Relaxed structures: HfWTi2Si4

In HfWTi2Si4, every Ti atom was replaced by V or Zr. Each began in the structure of HfWTi2Si4, and the atoms and the lattice relaxed within its symmetry.

HfWTi2Si4 (Pmm2), relaxed in PBEsol (our DFT code):
{"group": "Pmm2", "cell": {"a": 3.031, "b": 8.196, "c": 4.889}, "sites": [["Hf", "1a", 0, 0, 0.9792], ["Si", "2g", 0, 0.2532, 0.6173], ["Si", "2h", 0.5, 0.2644, 0.1329], ["Ti", "1c", 0.5, 0, 0.4735], ["Ti", "1d", 0.5, 0.5, 0.4814], ["W", "1b", 0, 0.5, 0.9716]]}

HfWTi2Si4 (Pmm2), relaxed in MS-B86bl (VASP):
{"group": "Pmm2", "cell": {"a": 3.04, "b": 8.262, "c": 4.921}, "sites": [["Hf", "1a", 0, 0, 0.9779], ["Si", "2g", 0, 0.2539, 0.621], ["Si", "2h", 0.5, 0.2648, 0.1299], ["Ti", "1c", 0.5, 0, 0.4729], ["Ti", "1d", 0.5, 0.5, 0.4809], ["W", "1b", 0, 0.5, 0.9726]]}

HfWTi2Si4 (Pmm2), relaxed in HISS (our DFT code):
{"group": "Pmm2", "cell": {"a": 3.093, "b": 8.096, "c": 4.856}, "sites": [["Hf", "1a", 0, 0, 0.982], ["Si", "2g", 0, 0.2522, 0.6122], ["Si", "2h", 0.5, 0.2654, 0.1309], ["Ti", "1c", 0.5, 0, 0.475], ["Ti", "1d", 0.5, 0.5, 0.4877], ["W", "1b", 0, 0.5, 0.975]]}

HfWTi2Si4 (Pmm2), relaxed in HSE06 (our DFT code):
{"group": "Pmm2", "cell": {"a": 3.099, "b": 8.137, "c": 4.879}, "sites": [["Hf", "1a", 0, 0, 0.9821], ["Si", "2g", 0, 0.2522, 0.613], ["Si", "2h", 0.5, 0.2657, 0.1314], ["Ti", "1c", 0.5, 0, 0.4743], ["Ti", "1d", 0.5, 0.5, 0.4873], ["W", "1b", 0, 0.5, 0.9735]]}

HfWV2Si4 (Pmm2), unstable to distortion according to a learned potential, relaxed in MS-B86bl (VASP):
{"group": "Pmm2", "cell": {"a": 3.112, "b": 7.881, "c": 4.756}, "sites": [["Hf", "1a", 0, 0, 0.9842], ["Si", "2g", 0, 0.2506, 0.6012], ["Si", "2h", 0.5, 0.2636, 0.1406], ["V", "1c", 0.5, 0, 0.4789], ["V", "1d", 0.5, 0.5, 0.4883], ["W", "1b", 0, 0.5, 0.971]]}

HfWV2Si4 (Pmm2), unstable to distortion according to a learned potential, relaxed in r2SCAN (our DFT code):
{"group": "Pmm2", "cell": {"a": 3.161, "b": 7.75, "c": 4.77}, "sites": [["Hf", "1a", 0, 0, 0.9859], ["Si", "2g", 0, 0.2497, 0.5925], ["Si", "2h", 0.5, 0.2646, 0.1444], ["V", "1c", 0.5, 0, 0.4804], ["V", "1d", 0.5, 0.5, 0.4945], ["W", "1b", 0, 0.5, 0.9713]]}

HfWV2Si4 (Pmm2), unstable to distortion according to a learned potential, relaxed in HSE06 (our DFT code):
{"group": "Pmm2", "cell": {"a": 3.17, "b": 7.661, "c": 4.791}, "sites": [["Hf", "1a", 0, 0, 0.9856], ["Si", "2g", 0, 0.2493, 0.5931], ["Si", "2h", 0.5, 0.2663, 0.145], ["V", "1c", 0.5, 0, 0.48], ["V", "1d", 0.5, 0.5, 0.4939], ["W", "1b", 0, 0.5, 0.9701]]}

HfWZr2Si4 (Pmm2), unstable to distortion according to a learned potential, relaxed in r2SCAN (our DFT code):
{"group": "Pmm2", "cell": {"a": 3.652, "b": 7.592, "c": 4.987}, "sites": [["Hf", "1a", 0, 0, 0.0867], ["Si", "2g", 0, 0.2507, 0.6367], ["Si", "2h", 0.5, 0.261, 0.0003], ["W", "1b", 0, 0.5, 0.991], ["Zr", "1c", 0.5, 0, 0.5831], ["Zr", "1d", 0.5, 0.5, 0.4711]]}

HfWZr2Si4 (Pmm2), unstable to distortion according to a learned potential, relaxed in HISS (our DFT code):
{"group": "Pmm2", "cell": {"a": 3.621, "b": 7.572, "c": 4.984}, "sites": [["Hf", "1a", 0, 0, 0.0887], ["Si", "2g", 0, 0.2496, 0.6363], ["Si", "2h", 0.5, 0.262, 0.001], ["W", "1b", 0, 0.5, 0.9863], ["Zr", "1c", 0.5, 0, 0.5868], ["Zr", "1d", 0.5, 0.5, 0.4696]]}

HfWZr2Si4 (Pmm2), unstable to distortion according to a learned potential, relaxed in HSE06 (our DFT code):
{"group": "Pmm2", "cell": {"a": 3.648, "b": 7.568, "c": 4.976}, "sites": [["Hf", "1a", 0, 0, 0.0912], ["Si", "2g", 0, 0.2503, 0.6309], ["Si", "2h", 0.5, 0.2619, 0.0029], ["W", "1b", 0, 0.5, 0.9872], ["Zr", "1c", 0.5, 0, 0.5889], ["Zr", "1d", 0.5, 0.5, 0.4711]]}

HfWZr2Si4 (Pmm2), held on the lattice of HfWTi2Si4, relaxed in PBEsol (our DFT code):
{"group": "Pmm2", "cell": {"a": 3.034, "b": 8.195, "c": 4.886}, "sites": [["Hf", "1a", 0, 0, 0.9852], ["Si", "2g", 0, 0.2531, 0.6416], ["Si", "2h", 0.5, 0.2618, 0.104], ["W", "1b", 0, 0.5, 0.9759], ["Zr", "1c", 0.5, 0, 0.4788], ["Zr", "1d", 0.5, 0.5, 0.4749]]}

HfWZr2Si4 (Pmm2), held on the lattice of HfWTi2Si4, relaxed in r2SCAN (our DFT code):
{"group": "Pmm2", "cell": {"a": 3.067, "b": 8.184, "c": 4.922}, "sites": [["Hf", "1a", 0, 0, 0.9875], ["Si", "2g", 0, 0.2533, 0.6452], ["Si", "2h", 0.5, 0.2624, 0.0978], ["W", "1b", 0, 0.5, 0.9764], ["Zr", "1c", 0.5, 0, 0.4816], ["Zr", "1d", 0.5, 0.5, 0.4745]]}

HfWZr2Si4 (Pmm2), held on the lattice of HfWTi2Si4, relaxed in HSE06 (our DFT code):
{"group": "Pmm2", "cell": {"a": 3.1, "b": 8.134, "c": 4.879}, "sites": [["Hf", "1a", 0, 0, 0.9903], ["Si", "2g", 0, 0.253, 0.6392], ["Si", "2h", 0.5, 0.2627, 0.0984], ["W", "1b", 0, 0.5, 0.9783], ["Zr", "1c", 0.5, 0, 0.4847], ["Zr", "1d", 0.5, 0.5, 0.4776]]}
